Relaxed structures: Cd5ZnS6

One point defect at a time was put into Cd5ZnS6: S vacancy (site 4 of 6); Cd vacancy (site 2 of 5); Cd vacancy (site 5 of 5). The perfect cell has 24 atoms. Its lattice was held, and the atoms relaxed.

Cd5ZnS6 (Pm), relaxed in r2SCAN:
{"group": "Pm", "cell": {"a": 7.104, "b": 4.086, "c": 10.057, "beta": 90.14}, "sites": [["Cd", "1a", 0.0015, 0, 0.0014], ["Cd", "1a", 0.3372, 0, 0.3229], ["Cd", "1a", 0.6629, 0, 0.6761], ["Cd", "1b", 0.1716, 0.5, 0.6639], ["Cd", "1b", 0.8286, 0.5, 0.3327], ["S", "1a", 0.0022, 0, 0.7496], ["S", "1a", 0.3511, 0, 0.0705], ["S", "1a", 0.6635, 0, 0.4238], ["S", "1b", 0.1678, 0.5, 0.4113], ["S", "1b", 0.4978, 0.5, 0.7678], ["S", "1b", 0.8149, 0.5, 0.0797], ["Zn", "1b", 0.5009, 0.5, 0.0005]]}

Cd5ZnS6 (Pm), relaxed in PBEsol:
{"group": "Pm", "cell": {"a": 7.041, "b": 4.052, "c": 9.968, "beta": 90.13}, "sites": [["Cd", "1a", 0.0015, 0, 0.0015], ["Cd", "1a", 0.337, 0, 0.3231], ["Cd", "1a", 0.6628, 0, 0.6757], ["Cd", "1b", 0.1713, 0.5, 0.664], ["Cd", "1b", 0.8289, 0.5, 0.3327], ["S", "1a", 0.002, 0, 0.7496], ["S", "1a", 0.3507, 0, 0.0707], ["S", "1a", 0.6637, 0, 0.4234], ["S", "1b", 0.1679, 0.5, 0.4116], ["S", "1b", 0.4979, 0.5, 0.7673], ["S", "1b", 0.8155, 0.5, 0.0798], ["Zn", "1b", 0.5007, 0.5, 0.0007]]}

A neutral S vacancy (site 4 of 6) in Cd5ZnS6 (Pm), 24-atom cell, relaxed in r2SCAN:
23
Lattice="0 -8.1724 0 7.1044 -4.0862 0.0085 0.0121 4.0862 10.0575" pbc="T T T"
Cd 6.538 -8.172 0.362
S 1.269 -6.087 0.842
S 4.656 -4.086 0.775
S 1.269 -2.086 0.842
Cd 5.001 -8.172 2.72
Cd 1.31 -6.194 3.406
Cd 4.794 -4.086 3.384
Cd 1.31 -1.978 3.406
S 5.993 -6.159 4.159
S 5.993 -2.014 4.159
S 2.687 0 4.165
S 2.439 -4.086 4.288
Cd 5.948 -6.075 6.689
Cd 5.948 -2.097 6.689
Cd 2.347 0 6.697
Cd 2.373 -4.086 6.815
S 7.079 -8.172 7.553
S 3.579 -6.14 7.721
S 3.579 -2.032 7.721
S 7.098 -4.086 7.762
Zn 3.292 -1.63 9.941
Zn 3.292 1.63 9.941
Cd 0.095 -4.086 10.047

A neutral S vacancy (site 4 of 6) in Cd5ZnS6 (Pm), 24-atom cell, relaxed in PBEsol:
23
Lattice="0 -8.105 0 7.0411 -4.0525 0.0077 0.0109 4.0525 9.968" pbc="T T T"
Cd 6.493 -8.105 0.357
S 1.245 -6.03 0.835
S 4.627 -4.052 0.777
S 1.245 -2.075 0.835
Cd 4.952 -8.105 2.701
Cd 1.293 -6.147 3.375
Cd 4.748 -4.052 3.356
Cd 1.293 -1.958 3.375
S 5.933 -6.113 4.119
S 5.933 -1.992 4.119
S 2.664 0 4.126
S 2.41 -4.052 4.242
Cd 5.896 -6.022 6.629
Cd 5.896 -2.083 6.629
Cd 2.33 0 6.643
Cd 2.349 -4.052 6.748
S 7.013 -8.105 7.483
S 3.548 -6.086 7.643
S 3.548 -2.019 7.643
S 7.035 -4.053 7.697
Zn 3.274 -1.628 9.86
Zn 3.274 1.628 9.86
Cd 0.094 -4.053 9.957

A neutral Cd vacancy (site 2 of 5) in Cd5ZnS6 (Pm), 24-atom cell, spin-polarized, relaxed in r2SCAN:
23
Lattice="0 -8.1724 0 7.1044 -4.0862 0.0085 0.0121 4.0862 10.0575" pbc="T T T"
Cd 7.102 -4.086 0.015
S 4.633 -8.172 0.712
S 4.618 -4.086 0.715
S 1.33 -6.131 0.814
S 1.33 -2.041 0.814
Cd 4.632 -8.172 3.286
Cd 4.707 -4.086 3.266
Cd 1.239 -6.176 3.384
Cd 1.239 -1.997 3.384
S 5.911 -6.142 4.136
S 5.911 -2.031 4.136
S 2.382 -4.086 4.262
S 2.377 0 4.362
Cd 5.872 -6.123 6.69
Cd 5.872 -2.049 6.69
Cd 2.421 -4.086 6.813
S 7.099 -8.172 7.537
S 0.022 0 7.484
S 3.565 -6.145 7.713
S 3.565 -2.027 7.713
Zn 3.563 -6.13 10.03
Zn 3.563 -2.042 10.03
Cd 0.042 0 10.009

A neutral Cd vacancy (site 2 of 5) in Cd5ZnS6 (Pm), 24-atom cell, spin-polarized, relaxed in PBEsol (doubtful):
23
Lattice="0 -8.105 0 7.0411 -4.0525 0.0077 0.0109 4.0525 9.968" pbc="T T T"
S 4.598 -8.105 0.701
S 4.579 -4.053 0.711
S 1.311 -6.077 0.803
S 1.311 -2.028 0.803
Cd 4.664 -4.052 3.246
Cd 4.58 -8.105 3.253
Cd 1.234 -6.147 3.352
Cd 1.234 -1.958 3.352
S 5.857 -6.092 4.121
S 5.857 -2.013 4.121
S 2.35 -4.052 4.231
S 2.361 0 4.368
Cd 5.805 -6.027 6.674
Cd 5.805 -2.078 6.674
Cd 2.428 -4.052 6.775
S 0.114 0 7.39
S 7.031 -8.105 7.453
S 3.491 -6.151 7.616
S 3.491 -1.954 7.616
Zn 3.533 -6.073 9.913
Zn 3.533 -2.032 9.913
Cd 0.036 0 9.883
Cd 0.011 -4.053 9.963

A neutral Cd vacancy (site 5 of 5) in Cd5ZnS6 (Pm), 24-atom cell, spin-polarized, relaxed in r2SCAN:
23
Lattice="0 -8.1724 0 7.1044 -4.0862 0.0085 0.0121 4.0862 10.0575" pbc="T T T"
Zn 3.533 -6.122 0.036
Cd 7.082 -4.086 0.034
Zn 3.533 -2.051 0.036
Cd 7.075 -8.172 0.059
S 4.588 -8.172 0.637
S 4.599 -4.086 0.739
S 1.305 -6.127 0.821
S 1.305 -2.046 0.821
Cd 4.756 -4.086 3.301
Cd 1.221 -6.152 3.39
Cd 1.221 -2.02 3.39
S 5.906 -6.177 4.114
S 5.906 -1.995 4.114
S 2.47 0 4.24
S 2.408 -4.086 4.271
Cd 5.894 -6.136 6.622
Cd 5.894 -2.036 6.622
Cd 2.402 -4.086 6.808
Cd 2.401 0 6.751
S 7.092 -8.172 7.554
S 7.092 -4.086 7.552
S 3.586 -6.135 7.734
S 3.586 -2.038 7.734

A neutral Cd vacancy (site 5 of 5) in Cd5ZnS6 (Pm), 24-atom cell, spin-polarized, relaxed in PBEsol (doubtful):
23
Lattice="0 -8.105 0 7.0411 -4.0525 0.0077 0.0109 4.0525 9.968" pbc="T T T"
Zn 3.524 -10.09 0.044
Zn 3.524 -6.12 0.044
Cd 7.016 -4.052 0.043
Cd 6.952 -8.105 0.069
S 4.541 -8.105 0.748
S 4.555 -4.052 0.732
S 1.285 -6.068 0.81
S 1.285 -2.037 0.81
Cd 4.739 -4.053 3.279
Cd 1.196 -6.135 3.363
Cd 1.196 -1.97 3.363
S 5.836 -6.155 4.073
S 5.836 -1.95 4.073
S 2.38 -4.052 4.208
S 2.507 0 4.171
Cd 5.844 -6.077 6.554
Cd 5.844 -2.028 6.554
Cd 2.388 -4.052 6.728
Cd 2.38 0 6.656
S 7.031 -8.105 7.485
S 7.038 -4.052 7.483
S 3.55 -6.09 7.652
S 3.55 -2.015 7.652
